Relaxed structures: BiSbSTe2

Biaxial strain was applied to a sheet of BiSbSTe2 in its plane. Positive strain is tensile. Only the atoms relaxed in the strained cells.

A sheet of BiSbSTe2, relaxed in revPBE (SIESTA):
10
Lattice="7.4547 0 0 0 4.2918 0 0 0 19.9277" pbc="T T F"
Te 1.182 2.146 6.417
Te 5.025 0 6.457
Bi 2.474 0 8.227
Sb 6.229 2.146 8.224
S 0 0 9.964
S 3.727 2.146 9.964
Bi 4.981 0 11.701
Sb 1.226 2.146 11.704
Te 2.43 0 13.471
Te 6.273 2.146 13.511

A sheet of BiSbSTe2, -1% biaxial strain in its plane, relaxed in PBE (GPAW):
10
Lattice="7.2616 0 0 0 4.1834 0 0 0 19.9277" pbc="T T F"
Te 1.148 2.092 6.413
Te 4.904 0 6.457
Bi 2.413 0 8.225
Sb 6.072 2.092 8.22
S 0 0 9.964
S 3.631 2.092 9.964
Bi 4.849 0 11.703
Sb 1.189 2.092 11.708
Te 2.357 0 13.471
Te 6.114 2.092 13.515

A sheet of BiSbSTe2, -1% biaxial strain in its plane, relaxed in revPBE (SIESTA):
10
Lattice="7.3805 0 0 0 4.2484 0 0 0 19.9277" pbc="T T F"
Te 4.974 0 6.421
Te 1.172 2.124 6.379
Bi 2.451 0 8.209
Sb 6.168 2.124 8.205
S 0 0 9.964
S 3.69 2.124 9.964
Bi 4.93 0 11.718
Sb 1.212 2.124 11.722
Te 2.406 0 13.506
Te 6.208 2.124 13.548

A sheet of BiSbSTe2, -0.5% biaxial strain in its plane, relaxed in PBE (GPAW):
10
Lattice="7.2982 0 0 0 4.2045 0 0 0 19.9277" pbc="T T F"
Te 1.152 2.102 6.431
Te 4.93 0 6.475
Bi 2.425 0 8.234
Sb 6.103 2.102 8.229
S 0 0 9.964
S 3.649 2.102 9.964
Bi 4.874 0 11.694
Sb 1.195 2.102 11.698
Te 2.369 0 13.453
Te 6.146 2.102 13.496

A sheet of BiSbSTe2, -0.5% biaxial strain in its plane, relaxed in revPBE (SIESTA):
10
Lattice="7.4178 0 0 0 4.2699 0 0 0 19.9277" pbc="T T F"
Te 5 0 6.439
Te 1.177 2.135 6.398
Bi 2.462 0 8.218
Sb 6.199 2.135 8.215
S 0 0 9.964
S 3.709 2.135 9.964
Bi 4.955 0 11.71
Sb 1.219 2.135 11.713
Te 2.417 0 13.489
Te 6.241 2.135 13.53

A sheet of BiSbSTe2, +0.5% biaxial strain in its plane, relaxed in PBE (GPAW):
10
Lattice="7.3716 0 0 0 4.2467 0 0 0 19.9277" pbc="T T F"
Te 4.98 0 6.512
Te 1.162 2.123 6.469
Sb 6.164 2.123 8.248
Bi 2.448 0 8.253
S 0 0 9.964
S 3.686 2.123 9.964
Bi 4.924 0 11.675
Sb 1.207 2.123 11.679
Te 2.391 0 13.416
Te 6.21 2.123 13.459

A sheet of BiSbSTe2, +0.5% biaxial strain in its plane, relaxed in revPBE (SIESTA):
10
Lattice="7.4923 0 0 0 4.3128 0 0 0 19.9277" pbc="T T F"
Te 1.187 2.156 6.435
Te 5.052 0 6.474
Bi 2.487 0 8.236
Sb 6.261 2.156 8.233
S 0 0 9.964
S 3.746 2.156 9.964
Bi 5.006 0 11.692
Sb 1.231 2.156 11.695
Te 2.44 0 13.453
Te 6.306 2.156 13.493

A sheet of BiSbSTe2, +1% biaxial strain in its plane, relaxed in PBE (GPAW):
10
Lattice="7.4083 0 0 0 4.2679 0 0 0 19.9277" pbc="T T F"
Te 5.005 0 6.53
Te 1.166 2.134 6.487
Bi 2.459 0 8.262
Sb 6.195 2.134 8.258
S 0 0 9.964
S 3.704 2.134 9.964
Bi 4.949 0 11.665
Sb 1.214 2.134 11.67
Te 2.403 0 13.398
Te 6.242 2.134 13.44

A sheet of BiSbSTe2, +1% biaxial strain in its plane, relaxed in revPBE (SIESTA):
10
Lattice="7.5296 0 0 0 4.3343 0 0 0 19.9277" pbc="T T F"
Te 5.079 0 6.492
Te 1.19 2.167 6.453
Bi 2.498 0 8.244
Sb 6.292 2.167 8.242
S 0 0 9.964
S 3.765 2.167 9.964
Bi 5.032 0 11.684
Sb 1.238 2.167 11.685
Te 2.451 0 13.436
Te 6.34 2.167 13.474
